Relaxed structures: HfVAu4

Films of HfVAu4 with (110) faces were cut to different thicknesses. Each has the bulk's composition, and bare surfaces. The in-plane lattice was held at the bulk's, and all atoms relaxed.

The (110) surface of HfVAu4 (P4/mmm), 4.9 Å film, spin-polarized, relaxed in PBEsol:
12
Lattice="8.5085 0 0 0 4.9009 0 0 0 15.4502" pbc="T T F"
Au 2.873 2.45 6.377
Au 5.636 2.45 6.377
Au 1.456 0 6.472
Au 7.053 0 6.472
Hf 0 2.45 6.608
V 4.254 0 6.73
V 4.254 2.45 8.72
Hf 0 0 8.842
Au 1.456 2.45 8.978
Au 7.053 2.45 8.978
Au 2.873 0 9.074
Au 5.636 0 9.074

The (110) surface of HfVAu4 (P4/mmm), 4.9 Å film, spin-polarized, relaxed in r2SCAN (doubtful):
12
Lattice="8.6333 0 0 0 4.9503 0 0 0 15.4502" pbc="T T F"
Au 2.92 2.475 6.348
Au 5.713 2.475 6.348
Au 1.462 0 6.48
Au 7.171 0 6.48
V 4.317 0 6.618
Hf 0 2.475 6.603
Hf 0 0 8.847
V 4.317 2.475 8.832
Au 1.462 2.475 8.97
Au 7.171 2.475 8.97
Au 2.92 0 9.102
Au 5.713 0 9.102

The (110) surface of HfVAu4 (P4/mmm), 7.4 Å film, spin-polarized, relaxed in PBEsol:
18
Lattice="8.5085 0 0 0 4.9009 0 0 0 17.9003" pbc="T T F"
Au 1.444 0 6.491
Au 7.065 0 6.491
Hf 0 2.45 6.492
Au 2.881 2.45 6.469
Au 5.628 2.45 6.469
V 4.254 0 6.646
Hf 0 0 8.95
Au 2.886 0 8.95
Au 5.622 0 8.95
Au 1.427 2.45 8.95
V 4.254 2.45 8.95
Au 7.082 2.45 8.95
V 4.254 0 11.254
Au 1.444 0 11.41
Au 7.065 0 11.41
Hf 0 2.45 11.409
Au 2.881 2.45 11.432
Au 5.628 2.45 11.432

The (110) surface of HfVAu4 (P4/mmm), 7.4 Å film, spin-polarized, relaxed in r2SCAN (doubtful):
18
Lattice="8.6333 0 0 0 4.9503 0 0 0 17.9003" pbc="T T F"
Au 2.92 2.475 6.396
Au 5.713 2.475 6.396
Au 1.446 0 6.486
V 4.317 0 6.536
Au 7.187 0 6.486
Hf 0 2.475 6.532
Hf 0 0 8.95
Au 2.937 0 8.95
Au 5.696 0 8.95
Au 1.461 2.475 8.95
V 4.317 2.475 8.95
Au 7.172 2.475 8.95
Au 1.446 0 11.414
V 4.317 0 11.364
Au 7.187 0 11.414
Hf 0 2.475 11.368
Au 2.92 2.475 11.504
Au 5.713 2.475 11.504

The (110) surface of HfVAu4 (P4/mmm), 9.8 Å film, spin-polarized, relaxed in PBEsol:
24
Lattice="8.5085 0 0 0 4.9009 0 0 0 20.3505" pbc="T T F"
Hf 0 2.45 6.436
Au 2.884 2.45 6.446
Au 5.625 2.45 6.446
Au 1.464 0 6.502
Au 7.044 0 6.502
V 4.254 0 6.734
Hf 0 0 8.88
Au 1.429 2.45 8.913
V 4.254 2.45 8.89
Au 7.08 2.45 8.913
Au 2.885 0 9.035
Au 5.623 0 9.035
Au 2.885 2.45 11.316
Au 5.623 2.45 11.316
Au 1.429 0 11.437
Au 7.08 0 11.437
V 4.254 0 11.461
Hf 0 2.45 11.47
V 4.254 2.45 13.616
Au 1.464 2.45 13.849
Au 7.044 2.45 13.849
Hf 0 0 13.914
Au 2.884 0 13.904
Au 5.625 0 13.904

The (110) surface of HfVAu4 (P4/mmm), 9.8 Å film, spin-polarized, relaxed in r2SCAN (doubtful):
24
Lattice="8.6333 0 0 0 4.9503 0 0 0 20.3505" pbc="T T F"
Au 2.922 2.475 6.387
Au 5.712 2.475 6.387
Au 1.458 0 6.475
Au 7.175 0 6.475
Hf 0 2.475 6.462
V 4.317 0 6.584
Hf 0 0 8.877
Au 1.443 2.475 8.916
V 4.317 2.475 8.893
Au 7.191 2.475 8.916
Au 2.929 0 8.995
Au 5.705 0 8.995
Au 1.443 0 11.435
Au 7.191 0 11.435
Au 2.929 2.475 11.355
Au 5.705 2.475 11.355
V 4.317 0 11.457
Hf 0 2.475 11.474
V 4.317 2.475 13.767
Hf 0 0 13.889
Au 1.458 2.475 13.876
Au 7.175 2.475 13.876
Au 2.922 0 13.963
Au 5.712 0 13.963
